Computed properties of CuMgBi (C2/m)

This crystal was modelled from AgZnBi (C2/m) by replacing Zn by Mg, then replacing Ag by Cu.

The geometry is from PBEsol (our DFT code, 420 eV cutoff) under symmetry constraints. Values from the machine-learned potential PET-OMat-S and r2SCAN (our DFT code) follow a separate relaxation.

Computing times, on virtual CPUs of a shared AMD EPYC server
Method | k-points | One run
PBEsol (our DFT code) | 9×9×6 | 63 s on 1 CPU
MS-PBEl (VASP) | 9×9×6 | not given
r2SCAN (our DFT code) | 9×9×6 | 58 s on 1 CPU
HSE06 (VASP) | 5×5×3 | not given
PET-OMat-S | n/a | under 1 s on 1 CPU
One run is the wall time to compute the 6-atom cell from scratch, at fixed geometry with those k-points, plus any analysis of its bands, orbitals and charges, which differs between methods.

The cell's proportions changed by 33% as it relaxed. A machine-learned potential finds that this structure, once disturbed, distorts and gains at least 92 meV per atom. The density of states is a broadened average over interpolated bands, and can be 20% or more from the value at the Fermi level itself.

The crystal is monoclinic (C2/m). Its primitive cell in POSCAR format:
CuMgBi
1.0
4.9368 -2.1314 0.2778
4.9368 2.1314 0.2778
-4.0333 0 6.3366
Mg Cu Bi
2 2 2
Direct
0.4814 0.4814 0.2732
0.5186 0.5186 0.7268
0.2322 0.2322 0.4088
0.7678 0.7678 0.5912
0.2508 0.2508 0.7982
0.7492 0.7492 0.2018

Method | Formation energy (eV/atom) | Volume per atom (Å³) | Density of states at E_F (states/eV per atom) | Highest phonon at Γ (cm⁻¹)
PBEsol | 0.033 | 23.02 | 0.33 | 248
PET-OMat-S | 0.032 | 24.12 | n/a | 251
r2SCAN | 0.015 | 24.16 | 0.24 | 251

It has no band gap in PBEsol. The hybrid HSE06 in our DFT code has no result, as its relaxation didn't settle in 14 steps.

At 0 K, PBEsol finds almost no stiffness against one strain, though PBEsol in the program VASP finds no imaginary vibration at the zone centre. In PBEsol it is unstable against its elements.